Relaxed structures: Sr2Ni4Mg3Zn3

The Mg and Zn atoms of Sr2Ni4Mg3Zn3 were arranged in different patterns on the sites that they share. All patterns used one cell of 12 atoms with 6 of these sites, and the atoms and the lattice relaxed.

Sr2Ni4Mg3Zn3 (Cmmm), unstable to distortion according to a learned potential, relaxed in AM05 (VASP):
{"group": "Cmmm", "cell": {"a": 5.629, "b": 9.604, "c": 7.939}, "sites": [["Mg", "2b", 0, 0.5, 0], ["Mg", "4f", 0.25, 0.25, 0.5], ["Ni", "8n", 0, 0.3322, 0.2437], ["Sr", "4k", 0, 0, 0.2436], ["Zn", "2c", 0, 0.5, 0.5], ["Zn", "4e", 0.25, 0.25, 0]]}

Sr2Ni4Mg3Zn3 (Cmmm), unstable to distortion according to a learned potential, relaxed in OFR2 (VASP):
{"group": "Cmmm", "cell": {"a": 5.62, "b": 9.578, "c": 7.923}, "sites": [["Mg", "2c", 0, 0.5, 0.5], ["Mg", "4e", 0.25, 0.25, 0], ["Ni", "8n", 0, 0.3325, 0.2561], ["Sr", "4k", 0, 0, 0.2563], ["Zn", "2b", 0, 0.5, 0], ["Zn", "4f", 0.25, 0.25, 0.5]]}

Sr2Ni4Mg3Zn3 (P2/m), relaxed in PBEsol (our DFT code):
{"group": "P2/m", "cell": {"a": 5.516, "b": 7.923, "c": 5.583, "beta": 118.39}, "sites": [["Mg", "1a", 0, 0, 0], ["Mg", "1b", 0, 0.5, 0], ["Mg", "1g", 0.5, 0, 0.5], ["Ni", "4o", 0.1714, 0.2556, 0.3738], ["Sr", "2j", 0.5, 0.2559, 0], ["Zn", "1c", 0, 0, 0.5], ["Zn", "1f", 0, 0.5, 0.5], ["Zn", "1h", 0.5, 0.5, 0.5]]}

Sr2Ni4Mg3Zn3 (P2/m), relaxed in AM05 (VASP):
{"group": "P2/m", "cell": {"a": 5.529, "b": 7.937, "c": 5.599, "beta": 118.39}, "sites": [["Mg", "1a", 0, 0, 0], ["Mg", "1b", 0, 0.5, 0], ["Mg", "1g", 0.5, 0, 0.5], ["Ni", "4o", 0.1706, 0.2557, 0.373], ["Sr", "2j", 0.5, 0.2557, 0], ["Zn", "1c", 0, 0, 0.5], ["Zn", "1f", 0, 0.5, 0.5], ["Zn", "1h", 0.5, 0.5, 0.5]]}

Sr2Ni4Mg3Zn3 (P2/m), relaxed in OFR2 (VASP):
{"group": "P2/m", "cell": {"a": 5.526, "b": 7.91, "c": 5.588, "beta": 118.46}, "sites": [["Mg", "1a", 0, 0, 0], ["Mg", "1b", 0, 0.5, 0], ["Mg", "1g", 0.5, 0, 0.5], ["Ni", "4o", 0.1712, 0.2556, 0.3715], ["Sr", "2j", 0.5, 0.2556, 0], ["Zn", "1c", 0, 0, 0.5], ["Zn", "1f", 0, 0.5, 0.5], ["Zn", "1h", 0.5, 0.5, 0.5]]}

Sr2Ni4Mg3Zn3 (P6/mmm), unstable to distortion according to a learned potential, relaxed in PBEsol (our DFT code):
{"group": "P6/mmm", "cell": {"a": 5.644, "c": 7.848}, "sites": [["Mg", "3f", 0, 0.5, 0], ["Ni", "4h", "1/3", "2/3", 0.2684], ["Sr", "2e", 0, 0, 0.268], ["Zn", "3g", 0, 0.5, 0.5]]}

Sr2Ni4Mg3Zn3 (P6/mmm), unstable to distortion according to a learned potential, relaxed in AM05 (VASP):
{"group": "P6/mmm", "cell": {"a": 5.656, "c": 7.872}, "sites": [["Mg", "3f", 0, 0.5, 0], ["Ni", "4h", "1/3", "2/3", 0.2688], ["Sr", "2e", 0, 0, 0.2673], ["Zn", "3g", 0, 0.5, 0.5]]}

Sr2Ni4Mg3Zn3 (P6/mmm), unstable to distortion according to a learned potential, relaxed in OFR2 (VASP):
{"group": "P6/mmm", "cell": {"a": 5.651, "c": 7.83}, "sites": [["Mg", "3f", 0, 0.5, 0], ["Ni", "4h", "1/3", "2/3", 0.2685], ["Sr", "2e", 0, 0, 0.2669], ["Zn", "3g", 0, 0.5, 0.5]]}
